Relaxed structures: AgAl

In AgAl, every Ag atom was replaced by Cu, Ru or Rh. Each began in the structure of AgAl, and the atoms and the lattice relaxed within its symmetry.

AgAl (P2/m), relaxed in rev-vdW-DF2 (VASP):
{"group": "P2/m", "cell": {"a": 4.724, "b": 2.915, "c": 7.245, "beta": 91.72}, "sites": [["Ag", "1a", 0, 0, 0], ["Ag", "2n", 0.1853, 0.5, 0.6628], ["Al", "1e", 0.5, 0.5, 0], ["Al", "2m", 0.3177, 0, 0.3304]]}

AgAl (P2/m), relaxed in N12 (VASP):
{"group": "P2/m", "cell": {"a": 4.774, "b": 2.884, "c": 7.211, "beta": 91.23}, "sites": [["Ag", "1a", 0, 0, 0], ["Ag", "2n", 0.179, 0.5, 0.6618], ["Al", "1e", 0.5, 0.5, 0], ["Al", "2m", 0.3253, 0, 0.3267]]}

AgAl (P2/m), relaxed in r2SCAN+SOC (our DFT code):
{"group": "P2/m", "cell": {"a": 4.737, "b": 2.882, "c": 7.205, "beta": 91.27}, "sites": [["Ag", "1a", 0, 0, 0], ["Ag", "2n", 0.1824, 0.5, 0.6618], ["Al", "1e", 0.5, 0.5, 0], ["Al", "2m", 0.3227, 0, 0.3284]]}

AgAl (P2/m), relaxed in HSE06 (our DFT code):
{"group": "P2/m", "cell": {"a": 4.749, "b": 2.933, "c": 7.207, "beta": 90.77}, "sites": [["Ag", "1a", 0, 0, 0], ["Ag", "2n", 0.184, 0.5, 0.6619], ["Al", "1e", 0.5, 0.5, 0], ["Al", "2m", 0.3202, 0, 0.3285]]}

CuAl (P2/m), relaxed in rev-vdW-DF2 (VASP):
{"group": "P2/m", "cell": {"a": 4.36, "b": 2.768, "c": 6.725, "beta": 90.34}, "sites": [["Al", "1e", 0.5, 0.5, 0], ["Al", "2m", 0.298, 0, 0.658], ["Cu", "1a", 0, 0, 0], ["Cu", "2n", 0.1923, 0.5, 0.3291]]}

CuAl (P2/m), relaxed in N12 (VASP):
{"group": "P2/m", "cell": {"a": 4.432, "b": 2.719, "c": 6.593, "beta": 90.08}, "sites": [["Al", "1e", 0.5, 0.5, 0], ["Al", "2m", 0.3081, 0, 0.6605], ["Cu", "1a", 0, 0, 0], ["Cu", "2n", 0.1814, 0.5, 0.3311]]}

CuAl (P2/m), relaxed in r2SCAN+SOC (our DFT code):
{"group": "P2/m", "cell": {"a": 4.342, "b": 2.744, "c": 6.643, "beta": 91.04}, "sites": [["Al", "1e", 0.5, 0.5, 0], ["Al", "2m", 0.298, 0, 0.6568], ["Cu", "1a", 0, 0, 0], ["Cu", "2n", 0.1914, 0.5, 0.3274]]}

CuAl (P2/m), relaxed in HSE06 (our DFT code):
{"group": "P2/m", "cell": {"a": 4.397, "b": 2.761, "c": 6.714, "beta": 90.4}, "sites": [["Al", "1e", 0.5, 0.5, 0], ["Al", "2m", 0.3014, 0, 0.6596], ["Cu", "1a", 0, 0, 0], ["Cu", "2n", 0.1886, 0.5, 0.3306]]}

RuAl (P2/m), relaxed in r2SCAN (our DFT code):
{"group": "P2/m", "cell": {"a": 4.212, "b": 2.934, "c": 6.694, "beta": 95.09}, "sites": [["Al", "1e", 0.5, 0.5, 0], ["Al", "2m", 0.2627, 0, 0.6463], ["Ru", "1a", 0, 0, 0], ["Ru", "2n", 0.2367, 0.5, 0.3262]]}

RuAl (P2/m), relaxed in PBEsol (our DFT code):
{"group": "P2/m", "cell": {"a": 4.231, "b": 2.911, "c": 6.671, "beta": 94.82}, "sites": [["Al", "1e", 0.5, 0.5, 0], ["Al", "2m", 0.2589, 0, 0.6472], ["Ru", "1a", 0, 0, 0], ["Ru", "2n", 0.2409, 0.5, 0.3259]]}

RuAl (P2/m), relaxed in rev-vdW-DF2 (VASP):
{"group": "P2/m", "cell": {"a": 4.247, "b": 2.93, "c": 6.708, "beta": 94.61}, "sites": [["Al", "1e", 0.5, 0.5, 0], ["Al", "2m", 0.2582, 0, 0.6474], ["Ru", "1a", 0, 0, 0], ["Ru", "2n", 0.242, 0.5, 0.3261]]}

RuAl (P2/m), relaxed in N12 (VASP):
{"group": "P2/m", "cell": {"a": 4.185, "b": 2.93, "c": 6.705, "beta": 94.51}, "sites": [["Al", "1e", 0.5, 0.5, 0], ["Al", "2m", 0.2614, 0, 0.6427], ["Ru", "1a", 0, 0, 0], ["Ru", "2n", 0.2375, 0.5, 0.3245]]}

RuAl (P2/m), relaxed in r2SCAN+SOC (our DFT code):
{"group": "P2/m", "cell": {"a": 4.214, "b": 2.934, "c": 6.694, "beta": 95.11}, "sites": [["Al", "1e", 0.5, 0.5, 0], ["Al", "2m", 0.2627, 0, 0.6463], ["Ru", "1a", 0, 0, 0], ["Ru", "2n", 0.2366, 0.5, 0.3262]]}

RuAl (P2/m), relaxed in HSE06 (our DFT code):
{"group": "P2/m", "cell": {"a": 4.173, "b": 2.936, "c": 6.681, "beta": 94.92}, "sites": [["Al", "1e", 0.5, 0.5, 0], ["Al", "2m", 0.2631, 0, 0.6444], ["Ru", "1a", 0, 0, 0], ["Ru", "2n", 0.2366, 0.5, 0.3248]]}

RhAl (P2/m), relaxed in r2SCAN (our DFT code):
{"group": "P2/m", "cell": {"a": 4.251, "b": 2.886, "c": 6.733, "beta": 91.25}, "sites": [["Al", "1e", 0.5, 0.5, 0], ["Al", "2m", 0.2456, 0, 0.6539], ["Rh", "1a", 0, 0, 0], ["Rh", "2n", 0.2569, 0.5, 0.3415]]}

RhAl (P2/m), relaxed in PBEsol (our DFT code):
{"group": "P2/m", "cell": {"a": 4.249, "b": 2.875, "c": 6.715, "beta": 91.52}, "sites": [["Al", "1e", 0.5, 0.5, 0], ["Al", "2m", 0.2452, 0, 0.6542], ["Rh", "1a", 0, 0, 0], ["Rh", "2n", 0.2569, 0.5, 0.3408]]}

RhAl (P2/m), relaxed in rev-vdW-DF2 (VASP):
{"group": "P2/m", "cell": {"a": 4.261, "b": 2.9, "c": 6.765, "beta": 90.93}, "sites": [["Al", "1e", 0.5, 0.5, 0], ["Al", "2m", 0.2437, 0, 0.654], ["Rh", "1a", 0, 0, 0], ["Rh", "2n", 0.2586, 0.5, 0.3412]]}

RhAl (P2/m), relaxed in N12 (VASP):
{"group": "P2/m", "cell": {"a": 4.226, "b": 2.891, "c": 6.747, "beta": 90.74}, "sites": [["Al", "1e", 0.5, 0.5, 0], ["Al", "2m", 0.24, 0, 0.6512], ["Rh", "1a", 0, 0, 0], ["Rh", "2n", 0.2605, 0.5, 0.3397]]}

RhAl (P2/m), relaxed in r2SCAN+SOC (our DFT code):
{"group": "P2/m", "cell": {"a": 4.252, "b": 2.886, "c": 6.732, "beta": 91.29}, "sites": [["Al", "1e", 0.5, 0.5, 0], ["Al", "2m", 0.2458, 0, 0.654], ["Rh", "1a", 0, 0, 0], ["Rh", "2n", 0.2567, 0.5, 0.3415]]}

RhAl (P2/m), relaxed in HSE06 (our DFT code):
{"group": "P2/m", "cell": {"a": 4.207, "b": 2.895, "c": 6.758, "beta": 90.85}, "sites": [["Al", "1e", 0.5, 0.5, 0], ["Al", "2m", 0.2404, 0, 0.348], ["Rh", "1a", 0, 0, 0], ["Rh", "2n", 0.2623, 0.5, 0.6574]]}

RuAl (P2/m), held on the lattice of AgAl, relaxed in r2SCAN (our DFT code):
{"group": "P2/m", "cell": {"a": 4.74, "b": 2.883, "c": 7.205, "beta": 91.29}, "sites": [["Al", "1e", 0.5, 0.5, 0], ["Al", "2m", 0.2417, 0, 0.3576], ["Ru", "1a", 0, 0, 0], ["Ru", "2n", 0.2608, 0.5, 0.6777]]}

RuAl (P2/m), held on the lattice of AgAl, relaxed in PBEsol (our DFT code):
{"group": "P2/m", "cell": {"a": 4.69, "b": 2.888, "c": 7.17, "beta": 91.47}, "sites": [["Al", "1e", 0.5, 0.5, 0], ["Al", "2m", 0.2438, 0, 0.3575], ["Ru", "1a", 0, 0, 0], ["Ru", "2n", 0.2564, 0.5, 0.6787]]}

RuAl (P2/m), held on the lattice of AgAl, relaxed in rev-vdW-DF2 (VASP):
{"group": "P2/m", "cell": {"a": 4.725, "b": 2.914, "c": 7.245, "beta": 91.73}, "sites": [["Al", "1e", 0.5, 0.5, 0], ["Al", "2m", 0.241, 0, 0.3576], ["Ru", "1a", 0, 0, 0], ["Ru", "2n", 0.2599, 0.5, 0.6778]]}

RuAl (P2/m), held on the lattice of AgAl, relaxed in N12 (VASP):
{"group": "P2/m", "cell": {"a": 4.777, "b": 2.881, "c": 7.214, "beta": 91.23}, "sites": [["Al", "1e", 0.5, 0.5, 0], ["Al", "2m", 0.2428, 0, 0.3566], ["Ru", "1a", 0, 0, 0], ["Ru", "2n", 0.2587, 0.5, 0.6805]]}

RuAl (P2/m), held on the lattice of AgAl, relaxed in r2SCAN+SOC (our DFT code):
{"group": "P2/m", "cell": {"a": 4.738, "b": 2.883, "c": 7.204, "beta": 91.26}, "sites": [["Al", "1e", 0.5, 0.5, 0], ["Al", "2m", 0.242, 0, 0.3575], ["Ru", "1a", 0, 0, 0], ["Ru", "2n", 0.2604, 0.5, 0.6777]]}

RuAl (P2/m), held on the lattice of AgAl, relaxed in HSE06 (our DFT code):
{"group": "P2/m", "cell": {"a": 4.75, "b": 2.932, "c": 7.207, "beta": 90.75}, "sites": [["Al", "1e", 0.5, 0.5, 0], ["Al", "2m", 0.2446, 0, 0.3634], ["Ru", "1a", 0, 0, 0], ["Ru", "2n", 0.2633, 0.5, 0.6789]]}
